Relaxed structures: C7H3F2N

In C7H3F2N, every N atom was replaced by P, As, Sb or Bi. Each began in the structure of C7H3F2N, and the atoms and the lattice relaxed within its symmetry.

C7H3F2N (P21/m), relaxed in r2SCAN+rVV10+SOC:
{"group": "P2_1/m", "cell": {"a": 3.642, "b": 7.462, "c": 10.622, "beta": 92.51}, "sites": [["C", "2e", 0.1891, 0.75, 0.5344], ["C", "2e", 0.2888, 0.25, 0.1043], ["C", "2e", 0.3661, 0.75, 0.6565], ["C", "4f", 0.3771, 0.0921, 0.1668], ["C", "4f", 0.4513, 0.5861, 0.7148], ["F", "4f", 0.2901, 0.5631, 0.1091], ["H", "2e", 0.1563, 0.25, 0.0113], ["H", "4f", 0.3835, 0.0407, 0.67], ["N", "2e", 0.0456, 0.75, 0.435]]}

C7H3F2P (P21/m), relaxed in rVV10:
{"group": "P2_1/m", "cell": {"a": 3.829, "b": 7.631, "c": 11.372, "beta": 90.08}, "sites": [["C", "2e", 0.2469, 0.75, 0.5693], ["C", "2e", 0.2653, 0.25, 0.0945], ["C", "2e", 0.4032, 0.75, 0.6823], ["C", "4f", 0.3512, 0.0951, 0.1525], ["C", "4f", 0.4857, 0.5899, 0.7385], ["F", "4f", 0.2686, 0.5603, 0.0997], ["H", "2e", 0.1389, 0.25, 0.0088], ["H", "4f", 0.4252, 0.0348, 0.6969], ["P", "2e", 0.0818, 0.75, 0.4437]]}

C7H3F2As (P21/m), relaxed in rVV10:
{"group": "P2_1/m", "cell": {"a": 3.852, "b": 7.583, "c": 11.654, "beta": 91.02}, "sites": [["As", "2e", 0.0844, 0.75, 0.5495], ["C", "2e", 0.2549, 0.75, 0.4176], ["C", "2e", 0.2599, 0.25, 0.9073], ["C", "2e", 0.407, 0.75, 0.3081], ["C", "4f", 0.3466, 0.0942, 0.8514], ["C", "4f", 0.4897, 0.5889, 0.2535], ["F", "4f", 0.2633, 0.5622, 0.9024], ["H", "2e", 0.1317, 0.25, 0.9895], ["H", "4f", 0.4286, 0.0367, 0.2934]]}

C7H3F2As (P21/m), relaxed in HSE06+D3(BJ):
{"group": "P2_1/m", "cell": {"a": 3.886, "b": 7.572, "c": 11.85, "beta": 90.13}, "sites": [["As", "2e", 0.0858, 0.75, 0.5442], ["C", "2e", 0.2619, 0.25, 0.9017], ["C", "2e", 0.2635, 0.75, 0.4178], ["C", "2e", 0.4167, 0.75, 0.31], ["C", "4f", 0.3451, 0.0947, 0.847], ["C", "4f", 0.4966, 0.5902, 0.2567], ["F", "4f", 0.2664, 0.5579, 0.8969], ["H", "2e", 0.1372, 0.25, 0.983], ["H", "4f", 0.4367, 0.0345, 0.2963]]}

C7H3F2Sb (P21/m), unstable to distortion according to a learned potential, relaxed in rVV10:
{"group": "P2_1/m", "cell": {"a": 3.413, "b": 7.547, "c": 13.236, "beta": 94.98}, "sites": [["C", "2e", 0.0053, 0.75, 0.4132], ["C", "2e", 0.0539, 0.25, 0.698], ["C", "2e", 0.2133, 0.25, 0.9123], ["C", "4f", 0.0919, 0.0891, 0.7518], ["C", "4f", 0.1707, 0.094, 0.8566], ["F", "4f", 0.2112, 0.5636, 0.9072], ["H", "2e", 0.2754, 0.25, 0.9941], ["H", "4f", 0.0652, 0.538, 0.7129], ["Sb", "2e", 0.4682, 0.25, 0.4927]]}

C7H3F2Sb (P21/m), unstable to distortion according to a learned potential, relaxed in HSE06+D3(BJ):
{"group": "P2_1/m", "cell": {"a": 3.36, "b": 7.417, "c": 13.319, "beta": 96.21}, "sites": [["C", "2e", 0.0081, 0.75, 0.4182], ["C", "2e", 0.0555, 0.25, 0.6922], ["C", "2e", 0.2057, 0.25, 0.9039], ["C", "4f", 0.0924, 0.0878, 0.7453], ["C", "4f", 0.1664, 0.0922, 0.8491], ["F", "4f", 0.2033, 0.564, 0.8987], ["H", "2e", 0.2639, 0.25, 0.9852], ["H", "4f", 0.0663, 0.5404, 0.7065], ["Sb", "2e", 0.4589, 0.25, 0.4906]]}

C7H3F2Bi (P21/m), unstable to distortion according to a learned potential, relaxed in rVV10:
{"group": "P2_1/m", "cell": {"a": 3.55, "b": 7.507, "c": 13.075, "beta": 94.34}, "sites": [["Bi", "2e", 0.0588, 0.25, 0.5161], ["C", "2e", 0.2838, 0.25, 0.0872], ["C", "2e", 0.461, 0.75, 0.5854], ["C", "2e", 0.474, 0.25, 0.3029], ["C", "4f", 0.3351, 0.0932, 0.1431], ["C", "4f", 0.4292, 0.0883, 0.2482], ["F", "4f", 0.2872, 0.5652, 0.0924], ["H", "2e", 0.2093, 0.25, 0.0051], ["H", "4f", 0.4609, 0.5396, 0.2872]]}

C7H3F2Bi (P21/m), unstable to distortion according to a learned potential, relaxed in r2SCAN+rVV10+SOC:
{"group": "P2_1/m", "cell": {"a": 3.497, "b": 7.519, "c": 13.007, "beta": 93.06}, "sites": [["Bi", "2e", 0.0623, 0.25, 0.5115], ["C", "2e", 0.2819, 0.25, 0.0865], ["C", "2e", 0.4502, 0.75, 0.5886], ["C", "2e", 0.4856, 0.25, 0.2999], ["C", "4f", 0.3371, 0.0943, 0.1418], ["C", "4f", 0.4382, 0.0894, 0.2458], ["F", "4f", 0.2843, 0.5613, 0.0919], ["H", "2e", 0.201, 0.25, 0.0052], ["H", "4f", 0.4715, 0.5375, 0.2846]]}

C7H3F2Bi (P21/m), unstable to distortion according to a learned potential, relaxed in HSE06+D3(BJ):
{"group": "P2_1/m", "cell": {"a": 3.481, "b": 7.439, "c": 13.205, "beta": 96.06}, "sites": [["Bi", "2e", 0.075, 0.25, 0.5169], ["C", "2e", 0.2945, 0.25, 0.095], ["C", "2e", 0.4546, 0.75, 0.581], ["C", "2e", 0.4739, 0.25, 0.3081], ["C", "4f", 0.3415, 0.0928, 0.1501], ["C", "4f", 0.4299, 0.0886, 0.2543], ["F", "4f", 0.2976, 0.5632, 0.1004], ["H", "2e", 0.2247, 0.25, 0.0134], ["H", "4f", 0.4602, 0.5395, 0.2929]]}
